Relaxed structures: IrCuAl4

Films of IrCuAl4 with (100) faces were cut to different thicknesses. Each has the bulk's composition, and bare surfaces. The in-plane lattice was held at the bulk's, and all atoms relaxed.

The (100) surface of IrCuAl4 (I422), 6.0 Å film, relaxed in PBEsol:
12
Lattice="6.0267 0 0 0 4.9572 0 0 0 17.9578" pbc="T T F"
Al 4.974 0.858 6.495
Al 1.053 4.1 6.495
Cu 3.013 2.479 7.312
Ir 3.013 0 7.662
Al 0.98 1.255 8.386
Al 5.046 3.702 8.386
Al 3.994 1.224 9.571
Al 2.033 3.734 9.571
Ir 0 2.479 10.296
Cu 0 0 10.646
Al 1.961 1.621 11.463
Al 4.066 3.336 11.463

The (100) surface of IrCuAl4 (I422), 9.0 Å film, relaxed in PBEsol:
18
Lattice="6.0267 0 0 0 4.9572 0 0 0 20.971" pbc="T T F"
Al 4.972 0.867 6.548
Al 1.054 4.09 6.548
Cu 3.013 2.479 7.362
Ir 3.013 0 7.695
Al 0.986 1.279 8.432
Al 5.041 3.678 8.432
Al 3.998 1.305 9.552
Al 2.029 3.652 9.552
Cu 0 0 10.486
Ir 0 2.479 10.486
Al 2.029 1.305 11.419
Al 3.998 3.652 11.419
Al 5.041 1.279 12.539
Al 0.986 3.678 12.539
Ir 3.013 0 13.276
Cu 3.013 2.479 13.609
Al 1.054 0.867 14.423
Al 4.972 4.09 14.423

The (100) surface of IrCuAl4 (I422), 12.1 Å film, relaxed in PBEsol:
24
Lattice="6.0267 0 0 0 4.9572 0 0 0 23.9842" pbc="T T F"
Al 4.997 0.921 6.591
Al 1.03 4.036 6.591
Cu 3.013 2.479 7.387
Ir 3.013 0 7.667
Al 1.002 1.297 8.446
Al 5.025 3.66 8.446
Al 3.986 1.252 9.583
Al 2.041 3.706 9.583
Cu 0 0 10.494
Ir 0 2.479 10.491
Al 2.023 1.251 11.464
Al 4.004 3.706 11.464
Al 5.036 1.228 12.521
Al 0.991 3.73 12.521
Ir 3.013 0 13.493
Cu 3.013 2.479 13.49
Al 0.972 1.227 14.402
Al 5.054 3.73 14.402
Al 4.015 1.181 15.539
Al 2.012 3.776 15.539
Ir 0 2.479 16.317
Cu 0 0 16.598
Al 1.983 1.558 17.394
Al 4.043 3.399 17.394
